Relaxed structures: GaAl2AsSb2

Hydrostatic pressure was applied to GaAl2AsSb2. The atoms and the lattice relaxed at each pressure.

GaAl2AsSb2 (Imm2), relaxed in PBEsol (VASP):
{"group": "Imm2", "cell": {"a": 4.247, "b": 12.716, "c": 5.983}, "sites": [["Al", "4d", 0, 0.1566, 0.0113], ["As", "2a", 0, 0, 0.2534], ["Ga", "2b", 0, 0.5, 0.9791], ["Sb", "4d", 0, 0.3349, 0.2475]]}

GaAl2AsSb2 (Imm2), relaxed in LDA (CP2K):
{"group": "Imm2", "cell": {"a": 4.206, "b": 12.593, "c": 5.923}, "sites": [["Al", "4d", 0, 0.1572, 0.9893], ["As", "2a", 0, 0, 0.7477], ["Ga", "2b", 0, 0.5, 0.0202], ["Sb", "4d", 0, 0.3347, 0.7518]]}

GaAl2AsSb2 (Imm2), at 1.5 GPa, relaxed in PBEsol (VASP):
{"group": "Imm2", "cell": {"a": 4.211, "b": 12.614, "c": 5.935}, "sites": [["Al", "4d", 0, 0.1566, 0.9886], ["As", "2a", 0, 0, 0.746], ["Ga", "2b", 0, 0.5, 0.0212], ["Sb", "4d", 0, 0.335, 0.7529]]}

GaAl2AsSb2 (Imm2), at 1.5 GPa, relaxed in r2SCAN (VASP):
{"group": "Imm2", "cell": {"a": 4.22, "b": 12.641, "c": 5.949}, "sites": [["Al", "4d", 0, 0.1566, 0.9883], ["As", "2a", 0, 0, 0.7476], ["Ga", "2b", 0, 0.5, 0.0213], ["Sb", "4d", 0, 0.3348, 0.7522]]}

GaAl2AsSb2 (Imm2), at 3 GPa, relaxed in PBEsol (VASP):
{"group": "Imm2", "cell": {"a": 4.179, "b": 12.522, "c": 5.892}, "sites": [["Al", "4d", 0, 0.1565, 0.9884], ["As", "2a", 0, 0, 0.7455], ["Ga", "2b", 0, 0.5, 0.0215], ["Sb", "4d", 0, 0.335, 0.7531]]}

GaAl2AsSb2 (Imm2), at 3 GPa, relaxed in r2SCAN (VASP):
{"group": "Imm2", "cell": {"a": 4.189, "b": 12.553, "c": 5.907}, "sites": [["Al", "4d", 0, 0.1566, 0.0118], ["As", "2a", 0, 0, 0.2529], ["Ga", "2b", 0, 0.5, 0.9784], ["Sb", "4d", 0, 0.3349, 0.2475]]}

GaAl2AsSb2 (Imm2), at 4.5 GPa, relaxed in PBEsol (VASP):
{"group": "Imm2", "cell": {"a": 4.15, "b": 12.439, "c": 5.853}, "sites": [["Al", "4d", 0, 0.1564, 0.0117], ["As", "2a", 0, 0, 0.255], ["Ga", "2b", 0, 0.5, 0.9783], ["Sb", "4d", 0, 0.335, 0.2466]]}

GaAl2AsSb2 (Imm2), at 4.5 GPa, relaxed in r2SCAN (VASP):
{"group": "Imm2", "cell": {"a": 4.161, "b": 12.472, "c": 5.87}, "sites": [["Al", "4d", 0, 0.1565, 0.9881], ["As", "2a", 0, 0, 0.7466], ["Ga", "2b", 0, 0.5, 0.0219], ["Sb", "4d", 0, 0.3349, 0.7527]]}

GaAl2AsSb2 (Imm2), at 6 GPa, relaxed in PBEsol (VASP):
{"group": "Imm2", "cell": {"a": 4.123, "b": 12.362, "c": 5.818}, "sites": [["Al", "4d", 0, 0.1563, 0.9882], ["As", "2a", 0, 0, 0.7445], ["Ga", "2b", 0, 0.5, 0.0219], ["Sb", "4d", 0, 0.3349, 0.7536]]}

GaAl2AsSb2 (Imm2), at 6 GPa, relaxed in r2SCAN (VASP):
{"group": "Imm2", "cell": {"a": 4.134, "b": 12.397, "c": 5.835}, "sites": [["Al", "4d", 0, 0.1564, 0.0121], ["As", "2a", 0, 0, 0.2538], ["Ga", "2b", 0, 0.5, 0.9779], ["Sb", "4d", 0, 0.3349, 0.2471]]}

GaAl2AsSb2 (Imm2), at 6 GPa, relaxed in LDA (CP2K):
{"group": "Imm2", "cell": {"a": 4.09, "b": 12.256, "c": 5.765}, "sites": [["Al", "4d", 0, 0.1568, 0.0112], ["As", "2a", 0, 0, 0.2538], ["Ga", "2b", 0, 0.5, 0.9789], ["Sb", "4d", 0, 0.3346, 0.2475]]}
